Relaxed structures: EuIr2Ge2

In EuIr2Ge2, a fraction x of the Eu atoms was replaced by Sr. Every composition used one cell of 10 atoms with 2 of these sites, and the atoms and the lattice relaxed.

EuIr2Ge2 (Fmmm), spin-polarized, relaxed in PBEsol:
{"group": "Fmmm", "cell": {"a": 5.852, "b": 5.853, "c": 10.435}, "sites": [["Eu", "4a", 0, 0, 0], ["Ge", "8i", 0, 0, 0.3761], ["Ir", "8f", 0.25, 0.25, 0.25]]}

EuIr2Ge2 (Fmmm), spin-polarized, relaxed in r2SCAN:
{"group": "Fmmm", "cell": {"a": 5.903, "b": 5.904, "c": 10.525}, "sites": [["Eu", "4a", 0, 0, 0], ["Ge", "8i", 0, 0, 0.3735], ["Ir", "8f", 0.25, 0.25, 0.25]]}

EuIr2Ge2 (Fmmm), spin-polarized, relaxed in HSE06:
{"group": "Fmmm", "cell": {"a": 5.903, "b": 5.905, "c": 10.623}, "sites": [["Eu", "4a", 0, 0, 0], ["Ge", "8i", 0, 0, 0.3711], ["Ir", "8f", 0.25, 0.25, 0.25]]}

SrEuIr4Ge4 (Cmmm), spin-polarized, relaxed in r2SCAN:
{"group": "Cmmm", "cell": {"a": 5.925, "b": 10.638, "c": 5.925}, "sites": [["Eu", "2c", 0, 0.5, 0.5], ["Ge", "4i", 0, 0.3713, 0], ["Ge", "4j", 0, 0.1287, 0.5], ["Ir", "8m", 0.25, 0.25, 0.2507], ["Sr", "2a", 0, 0, 0]]}

SrEuIr4Ge4 (Cmmm), spin-polarized, relaxed in HSE06:
{"group": "Cmmm", "cell": {"a": 5.917, "b": 10.678, "c": 5.918}, "sites": [["Eu", "2c", 0, 0.5, 0.5], ["Ge", "4i", 0, 0.3701, 0], ["Ge", "4j", 0, 0.1302, 0.5], ["Ir", "8m", 0.25, 0.25, 0.2501], ["Sr", "2a", 0, 0, 0]]}

SrIr2Ge2 (Fmmm), relaxed in PBEsol:
{"group": "Fmmm", "cell": {"a": 5.904, "b": 5.907, "c": 10.664}, "sites": [["Ge", "8i", 0, 0, 0.3714], ["Ir", "8f", 0.25, 0.25, 0.25], ["Sr", "4a", 0, 0, 0]]}
